Relaxed structures: AlInSi2S6

In AlInSi2S6, every S atom was replaced by O or Te. Each began in the structure of AlInSi2S6, and the atoms and the lattice relaxed within its symmetry.

AlInSi2S6 (P312), relaxed in PBEsol+D3 (SIESTA):
{"group": "P312", "cell": {"a": 6.056, "c": 6.285}, "sites": [["Al", "1c", "1/3", "2/3", 0], ["In", "1e", "2/3", "1/3", 0], ["S", "6l", 0.0235, 0.357, 0.2587], ["Si", "2g", 0, 0, 0.1781]]}

AlInSi2O6 (P312), relaxed in rev-vdW-DF2 (VASP):
{"group": "P312", "cell": {"a": 5.077, "c": 5.79}, "sites": [["Al", "1c", "1/3", "2/3", 0], ["In", "1e", "2/3", "1/3", 0], ["O", "6l", 0.0356, 0.3486, 0.2177], ["Si", "2g", 0, 0, 0.1828]]}

AlInSi2O6 (P312), relaxed in r2SCAN+D3(BJ) (VASP):
{"group": "P312", "cell": {"a": 5.035, "c": 5.719}, "sites": [["Al", "1c", "1/3", "2/3", 0], ["In", "1e", "2/3", "1/3", 0], ["O", "6l", 0.0353, 0.3479, 0.2183], ["Si", "2g", 0, 0, 0.1835]]}

AlInSi2O6 (P312), relaxed in LDA (GPAW):
{"group": "P312", "cell": {"a": 5.007, "c": 6.114}, "sites": [["Al", "1c", "1/3", "2/3", 0], ["In", "1e", "2/3", "1/3", 0], ["O", "6l", 0.034, 0.3509, 0.2034], ["Si", "2g", 0, 0, 0.1721]]}

AlInSi2Te6 (P312), relaxed in rev-vdW-DF2 (VASP):
{"group": "P312", "cell": {"a": 7.004, "c": 7.118}, "sites": [["Al", "1c", "1/3", "2/3", 0], ["In", "1e", "2/3", "1/3", 0], ["Si", "2g", 0, 0, 0.1622], ["Te", "6l", 0.0195, 0.3574, 0.2604]]}

AlInSi2Te6 (P312), relaxed in r2SCAN+D3(BJ) (VASP):
{"group": "P312", "cell": {"a": 6.964, "c": 7.189}, "sites": [["Al", "1c", "1/3", "2/3", 0], ["In", "1e", "2/3", "1/3", 0], ["Si", "2g", 0, 0, 0.1594], ["Te", "6l", 0.0184, 0.3556, 0.2545]]}

AlInSi2Te6 (P312), relaxed in LDA (GPAW):
{"group": "P312", "cell": {"a": 6.872, "c": 6.96}, "sites": [["Al", "1c", "1/3", "2/3", 0], ["In", "1e", "2/3", "1/3", 0], ["Si", "2g", 0, 0, 0.1642], ["Te", "6l", 0.0189, 0.3589, 0.2618]]}

AlInSi2Te6 (P312), relaxed in PBEsol+D3 (SIESTA):
{"group": "P312", "cell": {"a": 6.944, "c": 6.957}, "sites": [["Al", "1c", "1/3", "2/3", 0], ["In", "1e", "2/3", "1/3", 0], ["Si", "2g", 0, 0, 0.1657], ["Te", "6l", 0.0187, 0.3589, 0.2652]]}
